SmVB3C (Pbam)

The starting structure is that of GdCoB4 (Pbam), with Gd replaced by Sm, Co replaced by V, and the B on one of its sites replaced by C.

Method
VASP relaxed the atoms and the lattice in PBE, with PBE PAW potentials (B, C, V_pv, Sm_3), a 520 eV cutoff, Gaussian smearing of 0.1 eV and 5×3×7 k-points along the computed cell's own vectors. The spins are collinear and spin–orbit coupling is left out, so no moment has an orbital part. An atom's moment is the part within a sphere round it, so the atoms' moments needn't add up to the cell's. In a test, a search of spin orders like the one below ended with antiparallel spins for three in four known antiferromagnets, and with parallel ones for seven in eight ferromagnets.

Computing times, on virtual CPUs of a shared Intel Xeon server
Method | k-points | Work | Runs | Total CPU time
PBE (VASP) | 5×3×7 | 1 cell of 24 atoms, relaxed | 4 | 98 min
A total includes any relaxation, mostly from another method's geometry, and further runs for band edges, spin states, other properties or references, whose cells and meshes can differ.

The 4f electrons of Sm are frozen in the core, as in Sm³⁺, so no computed moment includes theirs. By Hund's rules the free ion has 0.71 μB, from spin and orbit together, and a crystal's field can lower that. The PBE formation energy is against the pure elements, each relaxed by the same method, and has no fitted corrections. In a test on known compounds, such values lay typically 0.05 eV per atom from measured enthalpies, and over 0.18 in one case of ten. It doesn't show whether the crystal is stable against other compounds.

Structure
The crystal is orthorhombic (Pbam). Its 24-atom cell in fractional coordinates:
a, b, c = 5.845, 11.291, 3.662 Å; α, β, γ = 90°, 90°, 90°
B 0.9666 0.8144 0.5
B 0.0334 0.1856 0.5
B 0.4666 0.6856 0.5
B 0.5334 0.3144 0.5
B 0.7284 0.186 0.5
B 0.2716 0.814 0.5
B 0.2284 0.314 0.5
B 0.7716 0.686 0.5
B 0.6457 0.0335 0.5
B 0.3543 0.9665 0.5
B 0.1457 0.4665 0.5
B 0.8543 0.5335 0.5
C 0.8922 0.9575 0.5
C 0.1078 0.0425 0.5
C 0.3922 0.5425 0.5
C 0.6078 0.4575 0.5
V 0.6204 0.5818 0
V 0.3796 0.4182 0
V 0.1204 0.9182 0
V 0.8796 0.0818 0
Sm 0.619 0.8496 0
Sm 0.381 0.1504 0
Sm 0.119 0.6504 0
Sm 0.881 0.3496 0

Spin moments in μB, without the 4f electrons of Sm, in the same order of atoms:
PBE: 0.00 0.00 0.00 0.00 0.00 0.00 0.00 0.00 0.00 0.00 0.00 0.00 0.00 0.00 0.00 0.00 0.00 0.00 0.00 0.00 0.00 0.00 0.00 0.00

Results
Net spin moment of the 24-atom cell, without the 4f electrons of Sm: PBE gives 0.00 μB
Formation energy: PBE gives −0.506 eV/atom
Volume: PBE gives 10.07 Å³ per atom

In PBE the state given has no atom with a moment of 0.1 μB or more, and no gap or one of under 0.1 eV. Its spins started with sizes of 2.5 μB on V. The crystal was first relaxed from a start with parallel spins, and two other patterns of signs were then tried at that geometry. The first state is the one given. The nearest other had antiparallel spins that cancel, and lay within 1 meV per atom of V of it, above or below. So small a difference leaves the true order open. The relaxation kept the symmetry of the atoms and their starting spins. Any distortions of under 0.02 Å were then averaged out.